Computed properties of Cd8S3Se4Te (P4/mmm)

Cd8S3Se4Te was derived from Pb8S3Se4Te (P4/mmm; itself made from Pb2SSe by substitution) by replacing Pb by Cd.

Method
Structure relaxed by r2SCAN in the program VASP. Also run on that structure: the hybrid HSE06 (VASP). Relaxed separately: PBEsol (VASP) and the machine-learned potential PET-OMat-S.

Computing times, on virtual CPUs of a shared Intel Xeon server
Method | k-points | One run
r2SCAN (VASP) | 8×8×2 | 4.4 min on 8 CPUs
PBEsol (VASP) | 8×8×2 | 2.7 min on 6 CPUs
HSE06 (VASP) | 8×8×2 | 69 min on 16 CPUs
PET-OMat-S | n/a | under 1 s on 1 CPU
One run is the wall time to compute the 16-atom cell from scratch, at fixed geometry with those k-points, plus any analysis of its bands, orbitals and charges, which differs between methods. HSE06 (VASP) takes its exact exchange from every second k-point along each axis.

A machine-learned potential finds that this structure, once disturbed, distorts and gains at least 157 meV per atom. The formation energy's elemental references include the S8 molecule. HSE06 tends to make a metal's bands too wide and its moments too large, so a GGA is often nearer to measurement. The density of states is a broadened average over interpolated bands, and can be 20% or more from the value at the Fermi level itself.

Structure
The crystal is tetragonal (P4/mmm). Its primitive cell in extended XYZ format, in Å:
16
Lattice="4.0172 0 0 0 4.0172 0 0 0 22.6312" pbc="T T T"
S 0 0 17.137
S 0 0 0
S 0 0 5.494
Se 2.009 2.009 14.321
Se 2.009 2.009 19.868
Se 2.009 2.009 2.763
Se 2.009 2.009 8.31
Te 0 0 11.316
Cd 0 0 14.466
Cd 2.009 2.009 17.094
Cd 0 0 19.894
Cd 2.009 2.009 0
Cd 0 0 2.737
Cd 2.009 2.009 5.538
Cd 0 0 8.165
Cd 2.009 2.009 11.316

Properties
Property | r2SCAN | HSE06 | PBEsol | PET-OMat-S
Formation energy (eV/atom) | −0.612 | n/a | −0.440 | −0.443
Volume per atom (Å³) | 22.83 | n/a | 22.12 | 23.43
Density of states within 0.4 eV of E_F (states/eV per atom) | 0.10 | 0.04 | 0.24 | n/a

It has no band gap in r2SCAN. It has none in HSE06 either.

Stability
At 0 K, PET-OMat-S finds a vibration that is very soft or unstable.